Crystal record: TaNb2Mn (Immm)

This crystal was derived from HfNb2Mn (Immm) by replacing Hf by Ta.

Structure relaxed by r2SCAN in our DFT code. Also run on that structure: RPA@r2SCAN (VASP). Relaxed separately: the hybrid HSE06 (our DFT code) and PBEsol (our DFT code).

Computing times, on virtual CPUs of a shared Intel Xeon server
Method | k-points | One run
r2SCAN (our DFT code) | 12×12×12 | 1.7 min on 1 CPU
r2SCAN (GPAW) | 12×12×12 | not given
PBEsol (our DFT code) | 12×12×12 | 64 s on 1 CPU
r2SCAN+rVV10 (VASP) | 12×12×12 | not given
TM (VASP) | 12×12×12 | not given
HSE06 (our DFT code) | 10×10×10 | 64 s on 6 CPUs
RPA@r2SCAN (VASP) | n/a | not given
One run is the wall time to compute the 4-atom cell from scratch, at fixed geometry with those k-points, plus any analysis of its bands, orbitals and charges, which differs between methods. The RPA's time for a cell covers about twenty starts of its program, on the primitive cell and several k-meshes, which count as one run.

The properties listed below are for a state with no moment on Mn. The formation energy's elemental references include antiferromagnetic fcc Mn. The RPA's numerical error is about 5 meV per atom in a crystal with a clear gap and 15 in one without, or at times three times that, so it doesn't resolve smaller differences. Its formation energies count from magnetic elements whose own energies can be 0.1 to 0.2 eV per atom off. The Fermi velocity is from interpolated bands, which at times puts it 10 to 20% too low. HSE06 tends to make a metal's bands too wide and its moments too large, so a GGA is often nearer to measurement. The density of states is a broadened average over interpolated bands, and can be 20% or more from the value at the Fermi level itself.

Property | r2SCAN | HSE06 | PBEsol | RPA@r2SCAN
Formation energy (eV/atom) | 0.031 | 0.293 | −0.057 | −0.057
Volume per atom (Å³) | 16.12 | 16.09 | 15.72 | n/a
Bulk modulus (GPa) | n/a | n/a | 214 | n/a
Density of states at E_F (states/eV per atom) | 0.57 | 0.43 | 0.63 | n/a
Shear modulus (GPa) | n/a | n/a | 71 | n/a
Debye temperature from elasticity (K) | n/a | n/a | 338 | n/a
Highest phonon at Γ (cm⁻¹) | 276 | 282 | 279 | n/a
Mean Fermi velocity (10⁵ m/s) | 5.3 | 6.3 | 5.2 | n/a

It has no band gap in r2SCAN, and the states at the Fermi level are mainly Nb d and Ta d. It has none in HSE06 either.

At 0 K, r2SCAN finds no imaginary vibration at the zone centre. In r2SCAN it is unstable against its elements.

The crystal is orthorhombic (Immm). Its primitive cell in fractional coordinates:
a, b, c = 3.166, 4.427, 5.344 Å; α, β, γ = 114.47°, 107.23°, 90°
Mn 0.5 0.5 0
Nb 0.2368 0.7368 0.4735
Nb 0.7632 0.2632 0.5265
Ta 0 0 0